Relaxed structures: Y2HfTiO7

One point defect at a time was put into Y2HfTiO7: O vacancy (site 2 of 5); Li interstitial. The perfect cell has 33 atoms. Its lattice was held, and the atoms relaxed.

A neutral O vacancy (site 2 of 5) in Y2HfTiO7 (Cm), 33-atom cell, relaxed in PBEsol (VASP):
32
Lattice="-5.7843 0 -5.2918 -4.333 -4.6971 5.296 -4.333 4.6971 5.296" pbc="T T T"
Hf -4.432 0 -3.15
O -6.329 0 -2.617
Ti -8.058 0 -2.103
O -3.504 0 -1.385
O -8.112 -1.538 -1.107
O -8.112 1.538 -1.107
Y -6.73 -2.871 -0.044
Y -10.107 -1.783 0.022
Y -10.107 1.783 0.022
Y -6.73 2.871 -0.044
O -8.687 -3.099 1.048
O -5.349 -1.604 1.025
O -5.349 1.604 1.025
O -8.687 3.099 1.048
O -9.976 0 1.549
O -3.21 0 1.531
Hf -5.391 0 2.131
O -7.307 0 2.601
Ti -9.003 0 3.181
O -4.547 0 3.94
O -11.338 0 3.951
O -5.671 -3.126 4.202
O -9.057 -1.542 4.173
O -9.057 1.542 4.173
O -5.671 3.126 4.202
Y -7.686 -2.895 5.289
Y -7.686 2.895 5.289
O -6.309 -1.631 6.376
O -6.309 1.631 6.376
Hf -6.417 0 7.442
O -8.363 0 7.748
Ti -9.994 0 8.544

A neutral Li interstitial in Y2HfTiO7 (Cm), 33-atom cell, spin-polarized, relaxed in PBEsol (VASP):
34
Lattice="-5.7843 0 -5.2918 -4.333 -4.6971 5.296 -4.333 4.6971 5.296" pbc="T T T"
Hf -4.438 -0.026 -3.238
O -6.345 0.022 -2.693
Ti -8.071 0.014 -2.166
O -3.569 -0.052 -1.43
O -8.232 1.642 -1.262
O -8.117 -1.504 -1.126
Y -6.763 -2.933 -0.069
Y -6.772 2.896 -0.038
Y -10.161 1.716 0.061
O -5.36 -1.627 0.939
O -8.766 -3.108 0.963
O -8.749 2.992 1.063
O -5.29 1.714 1.176
O -10.024 -0.064 1.497
O -3.234 -0.028 1.462
Hf -5.429 -0.05 2.086
O -7.353 -0.069 2.493
Li -4.284 2.664 2.623
Ti -9.044 -0.067 3.141
O -11.303 -0.038 3.893
O -4.601 -0.012 3.882
O -5.651 2.981 4.042
O -5.722 -3.043 4.06
O -9.096 -1.622 4.127
O -9.05 1.461 4.146
Y -7.691 -2.954 5.184
Y -4.359 -1.799 5.246
Y -7.693 2.855 5.217
O -6.382 -1.7 6.353
O -6.369 1.61 6.379
O -10.982 -0.027 6.707
Hf -6.431 -0.05 7.415
O -8.318 -0.188 7.883
Ti -10.133 0.02 8.487
